Relaxed structures: Hf2RuNi

Films of Hf2RuNi with (110) faces were cut to different thicknesses. Each has the bulk's composition, and bare surfaces. The in-plane lattice was held at the bulk's, and all atoms relaxed.

The (110) surface of Hf2RuNi (Fm-3m), 4.5 Å film, relaxed in PBE (GPAW):
8
Lattice="4.5594 0 0 0 6.4487 0 0 0 15.2739" pbc="T T F"
Hf 2.28 1.608 6.48
Hf 2.28 4.841 6.48
Ni 0 3.224 6.737
Ru 0 0 6.764
Ni 2.28 0 8.537
Ru 2.28 3.224 8.51
Hf 0 1.617 8.794
Hf 0 4.832 8.794

The (110) surface of Hf2RuNi (Fm-3m), 6.8 Å film, relaxed in PBE (GPAW):
12
Lattice="4.5594 0 0 0 6.4487 0 0 0 17.5479" pbc="T T F"
Hf 2.28 1.598 6.475
Hf 2.28 4.851 6.475
Ru 0 0 6.663
Ni 0 3.224 6.711
Ni 2.28 0 8.774
Hf 0 1.591 8.774
Ru 2.28 3.224 8.774
Hf 0 4.858 8.774
Ni 0 3.224 10.837
Ru 0 0 10.885
Hf 2.28 1.598 11.073
Hf 2.28 4.851 11.073

The (110) surface of Hf2RuNi (Fm-3m), 9.1 Å film, relaxed in PBE (GPAW):
16
Lattice="4.5594 0 0 0 6.4487 0 0 0 19.8219" pbc="T T F"
Hf 2.28 1.597 6.461
Hf 2.28 4.852 6.461
Ru 0 0 6.697
Ni 0 3.224 6.714
Ni 2.28 0 8.716
Ru 2.28 3.224 8.715
Hf 0 1.6 8.769
Hf 0 4.849 8.769
Ru 0 0 11.107
Hf 2.28 1.625 11.053
Ni 0 3.224 11.106
Hf 2.28 4.824 11.053
Ni 2.28 0 13.108
Ru 2.28 3.224 13.125
Hf 0 1.628 13.361
Hf 0 4.821 13.361

The (110) surface of Hf2RuNi (Fm-3m), 11.4 Å film, relaxed in PBE (GPAW):
20
Lattice="4.5594 0 0 0 6.4487 0 0 0 22.0958" pbc="T T F"
Hf 2.28 1.591 6.466
Hf 2.28 4.858 6.466
Ru 0 0 6.683
Ni 0 3.224 6.71
Ni 2.28 0 8.738
Ru 2.28 3.224 8.745
Hf 0 1.604 8.757
Hf 0 4.845 8.757
Ru 0 0 11.048
Hf 2.28 1.614 11.048
Ni 0 3.224 11.048
Hf 2.28 4.835 11.048
Hf 0 1.604 13.339
Hf 0 4.845 13.339
Ni 2.28 0 13.358
Ru 2.28 3.224 13.35
Ru 0 0 15.413
Ni 0 3.224 15.386
Hf 2.28 1.591 15.63
Hf 2.28 4.858 15.63
